Relaxed structures: Ba2Pt3PdGa4

In Ba2Pt3PdGa4, one Ga atom in 12 (site 2 of 3) was replaced by Li, Sn or Pb. All runs used one cell of 30 atoms, in which the atoms and the lattice relaxed.

Li substituting for Ga (site 2 of 3) in Ba2Pt3PdGa4 (C222), 1 in 12, relaxed in PBEsol:
{"group": "C222", "cell": {"a": 6.295, "b": 18.805, "c": 10.356}, "sites": [["Ba", "4k", 0.25, 0.25, 0.248], ["Ba", "8l", 0.2471, 0.0823, 0.7531], ["Ga", "2c", 0, 0.5, 0.5], ["Ga", "4h", 0, 0.1621, 0.5], ["Ga", "4h", 0, 0.3326, 0.5], ["Ga", "4k", 0.25, 0.25, 0.8777], ["Ga", "8l", 0.2491, 0.416, 0.1172], ["Li", "2d", 0, 0, 0.5], ["Pd", "2a", 0, 0, 0], ["Pd", "4g", 0, 0.3321, 0], ["Pt", "2b", 0, 0.5, 0], ["Pt", "4g", 0, 0.1679, 0], ["Pt", "4k", 0.25, 0.25, 0.6245], ["Pt", "8l", 0.239, 0.4143, 0.3678]]}

Li substituting for Ga (site 2 of 3) in Ba2Pt3PdGa4 (C222), 1 in 12, relaxed in r2SCAN:
{"group": "C222", "cell": {"a": 6.356, "b": 19.118, "c": 10.383}, "sites": [["Ba", "4k", 0.25, 0.25, 0.2475], ["Ba", "8l", 0.2467, 0.0823, 0.753], ["Ga", "2c", 0, 0.5, 0.5], ["Ga", "4h", 0, 0.162, 0.5], ["Ga", "4h", 0, 0.3324, 0.5], ["Ga", "4k", 0.25, 0.25, 0.8807], ["Ga", "8l", 0.249, 0.4161, 0.115], ["Li", "2d", 0, 0, 0.5], ["Pd", "2a", 0, 0, 0], ["Pd", "4g", 0, 0.3325, 0], ["Pt", "2b", 0, 0.5, 0], ["Pt", "4g", 0, 0.1678, 0], ["Pt", "4k", 0.25, 0.25, 0.6231], ["Pt", "8l", 0.2379, 0.4139, 0.3689]]}

Li substituting for Ga (site 2 of 3) in Ba2Pt3PdGa4 (C222), 1 in 12, relaxed in HSE06:
{"group": "C222", "cell": {"a": 6.337, "b": 19.426, "c": 10.305}, "sites": [["Ba", "4k", 0.25, 0.25, 0.2465], ["Ba", "8l", 0.247, 0.0823, 0.7539], ["Ga", "2c", 0, 0.5, 0.5], ["Ga", "4h", 0, 0.1625, 0.5], ["Ga", "4h", 0, 0.3327, 0.5], ["Ga", "4k", 0.25, 0.25, 0.8814], ["Ga", "8l", 0.2494, 0.4162, 0.114], ["Li", "2d", 0, 0, 0.5], ["Pd", "2a", 0, 0, 0], ["Pd", "4g", 0, 0.3326, 0], ["Pt", "2b", 0, 0.5, 0], ["Pt", "4g", 0, 0.1679, 0], ["Pt", "4k", 0.25, 0.25, 0.6235], ["Pt", "8l", 0.2381, 0.414, 0.3689]]}

Sn substituting for Ga (site 2 of 3) in Ba2Pt3PdGa4 (C222), 1 in 12, relaxed in PBEsol:
{"group": "C222", "cell": {"a": 6.359, "b": 19.119, "c": 10.216}, "sites": [["Ba", "4k", 0.25, 0.25, 0.2446], ["Ba", "8l", 0.2492, 0.4157, 0.7573], ["Ga", "2c", 0, 0.5, 0.5], ["Ga", "4h", 0, 0.1678, 0.5], ["Ga", "4h", 0, 0.3321, 0.5], ["Ga", "4k", 0.25, 0.25, 0.8806], ["Ga", "8l", 0.2491, 0.4161, 0.1176], ["Pd", "2a", 0, 0, 0], ["Pd", "4g", 0, 0.3321, 0], ["Pt", "2b", 0, 0.5, 0], ["Pt", "4g", 0, 0.1674, 0], ["Pt", "4k", 0.25, 0.25, 0.6265], ["Pt", "8l", 0.2409, 0.4134, 0.3706], ["Sn", "2d", 0, 0, 0.5]]}

Sn substituting for Ga (site 2 of 3) in Ba2Pt3PdGa4 (C222), 1 in 12, relaxed in r2SCAN:
{"group": "C222", "cell": {"a": 6.415, "b": 19.353, "c": 10.283}, "sites": [["Ba", "4k", 0.25, 0.25, 0.2451], ["Ba", "8l", 0.2494, 0.4157, 0.7572], ["Ga", "2c", 0, 0.5, 0.5], ["Ga", "4h", 0, 0.1678, 0.5], ["Ga", "4h", 0, 0.3326, 0.5], ["Ga", "4k", 0.25, 0.25, 0.8825], ["Ga", "8l", 0.2487, 0.416, 0.1159], ["Pd", "2a", 0, 0, 0], ["Pd", "4g", 0, 0.3319, 0], ["Pt", "2b", 0, 0.5, 0], ["Pt", "4g", 0, 0.1673, 0], ["Pt", "4k", 0.25, 0.25, 0.6248], ["Pt", "8l", 0.2412, 0.4135, 0.3717], ["Sn", "2d", 0, 0, 0.5]]}

Sn substituting for Ga (site 2 of 3) in Ba2Pt3PdGa4 (C222), 1 in 12, relaxed in HSE06:
{"group": "C222", "cell": {"a": 6.41, "b": 19.581, "c": 10.202}, "sites": [["Ba", "4k", 0.25, 0.25, 0.2449], ["Ba", "8l", 0.2497, 0.4157, 0.7577], ["Ga", "2c", 0, 0.5, 0.5], ["Ga", "4h", 0, 0.1673, 0.5], ["Ga", "4h", 0, 0.333, 0.5], ["Ga", "4k", 0.25, 0.25, 0.8818], ["Ga", "8l", 0.2485, 0.4158, 0.1155], ["Pd", "2a", 0, 0, 0], ["Pd", "4g", 0, 0.3315, 0], ["Pt", "2b", 0, 0.5, 0], ["Pt", "4g", 0, 0.1677, 0], ["Pt", "4k", 0.25, 0.25, 0.6238], ["Pt", "8l", 0.2415, 0.4138, 0.3719], ["Sn", "2d", 0, 0, 0.5]]}

Pb substituting for Ga (site 2 of 3) in Ba2Pt3PdGa4 (C222), 1 in 12, relaxed in PBEsol:
{"group": "C222", "cell": {"a": 6.365, "b": 19.202, "c": 10.226}, "sites": [["Ba", "4k", 0.25, 0.25, 0.243], ["Ba", "8l", 0.2495, 0.4154, 0.7575], ["Ga", "2c", 0, 0.5, 0.5], ["Ga", "4h", 0, 0.1687, 0.5], ["Ga", "4h", 0, 0.3304, 0.5], ["Ga", "4k", 0.25, 0.25, 0.8819], ["Ga", "8l", 0.2486, 0.4162, 0.1166], ["Pb", "2d", 0, 0, 0.5], ["Pd", "2a", 0, 0, 0], ["Pd", "4g", 0, 0.3322, 0], ["Pt", "2b", 0, 0.5, 0], ["Pt", "4g", 0, 0.1671, 0], ["Pt", "4k", 0.25, 0.25, 0.628], ["Pt", "8l", 0.234, 0.4108, 0.3683]]}

Pb substituting for Ga (site 2 of 3) in Ba2Pt3PdGa4 (C222), 1 in 12, relaxed in r2SCAN:
{"group": "C222", "cell": {"a": 6.423, "b": 19.443, "c": 10.287}, "sites": [["Ba", "4k", 0.25, 0.25, 0.2433], ["Ba", "8l", 0.2499, 0.4153, 0.7573], ["Ga", "2c", 0, 0.5, 0.5], ["Ga", "4h", 0, 0.169, 0.5], ["Ga", "4h", 0, 0.3308, 0.5], ["Ga", "4k", 0.25, 0.25, 0.8837], ["Ga", "8l", 0.2481, 0.4161, 0.1151], ["Pb", "2d", 0, 0, 0.5], ["Pd", "2a", 0, 0, 0], ["Pd", "4g", 0, 0.332, 0], ["Pt", "2b", 0, 0.5, 0], ["Pt", "4g", 0, 0.167, 0], ["Pt", "4k", 0.25, 0.25, 0.6265], ["Pt", "8l", 0.2341, 0.4108, 0.3693]]}

Pb substituting for Ga (site 2 of 3) in Ba2Pt3PdGa4 (C222), 1 in 12, relaxed in HSE06:
{"group": "C222", "cell": {"a": 6.414, "b": 19.635, "c": 10.234}, "sites": [["Ba", "4k", 0.25, 0.25, 0.2434], ["Ba", "8l", 0.25, 0.0847, 0.7578], ["Ga", "2c", 0, 0.5, 0.5], ["Ga", "4h", 0, 0.1685, 0.5], ["Ga", "4h", 0, 0.3312, 0.5], ["Ga", "4k", 0.25, 0.25, 0.8832], ["Ga", "8l", 0.2479, 0.4159, 0.1147], ["Pb", "2d", 0, 0, 0.5], ["Pd", "2a", 0, 0, 0], ["Pd", "4g", 0, 0.3316, 0], ["Pt", "2b", 0, 0.5, 0], ["Pt", "4g", 0, 0.1674, 0], ["Pt", "4k", 0.25, 0.25, 0.6256], ["Pt", "8l", 0.2347, 0.4112, 0.3696]]}
